Relaxed structures: Pd4GeSi

Films of Pd4GeSi with (100) faces were cut to different thicknesses. Each has the bulk's composition, and bare surfaces. Indices refer to the conventional cell of the ordered crystal (C2/m). On the cubic axes of the simpler crystal in which Si and Ge aren't told apart, (100) is of the type {111}. The in-plane lattice was held at the bulk's, and all atoms relaxed.

The (100) surface of Pd4GeSi (C2/m), 6.6 Å film, relaxed in PBEsol (VASP):
12
Lattice="7.2135 0 0 0 3.9307 0 0 0 17.978" pbc="T T F"
Pd 0.271 0 6.715
Pd 4.027 1.965 6.729
Ge 1.58 1.965 7.243
Si 5.164 0 7.36
Pd 2.769 0 8.176
Pd 6.348 1.965 8.196
Pd 5.116 0 9.782
Pd 1.482 1.965 9.802
Si 6.301 1.965 10.618
Ge 2.671 0 10.735
Pd 0.225 0 11.249
Pd 3.98 1.965 11.263

The (100) surface of Pd4GeSi (C2/m), 9.9 Å film, relaxed in PBEsol (VASP):
18
Lattice="7.2135 0 0 0 3.9307 0 0 0 21.2904" pbc="T T F"
Pd 4.129 1.965 6.728
Pd 0.338 0 6.754
Ge 1.673 1.965 7.201
Si 5.244 0 7.405
Pd 2.869 0 8.155
Pd 6.434 1.965 8.241
Pd 5.249 0 9.85
Pd 1.577 1.965 9.782
Ge 2.834 0 10.645
Si 6.441 1.965 10.645
Pd 0.419 0 11.441
Pd 4.092 1.965 11.509
Pd 6.448 1.965 13.049
Pd 2.8 0 13.135
Si 0.425 0 13.886
Ge 3.995 1.965 14.089
Pd 5.331 0 14.536
Pd 1.54 1.965 14.563

The (100) surface of Pd4GeSi (C2/m), 13.2 Å film, relaxed in PBEsol (VASP):
24
Lattice="7.2135 0 0 0 3.9307 0 0 0 24.6028" pbc="T T F"
Pd 0.298 0 6.731
Pd 4.09 1.965 6.718
Ge 1.63 1.965 7.209
Si 5.212 0 7.398
Pd 2.834 0 8.14
Pd 6.404 1.965 8.229
Pd 5.273 0 9.843
Pd 1.568 1.965 9.786
Ge 2.861 0 10.627
Si 6.476 1.965 10.668
Pd 0.463 0 11.477
Pd 4.163 1.965 11.487
Pd 2.923 0 13.116
Pd 6.623 1.965 13.125
Si 0.609 0 13.935
Ge 4.225 1.965 13.975
Pd 5.517 0 14.817
Pd 1.813 1.965 14.76
Pd 0.682 0 16.374
Pd 4.251 1.965 16.463
Si 1.873 1.965 17.205
Ge 5.456 0 17.393
Pd 2.995 0 17.885
Pd 6.788 1.965 17.872
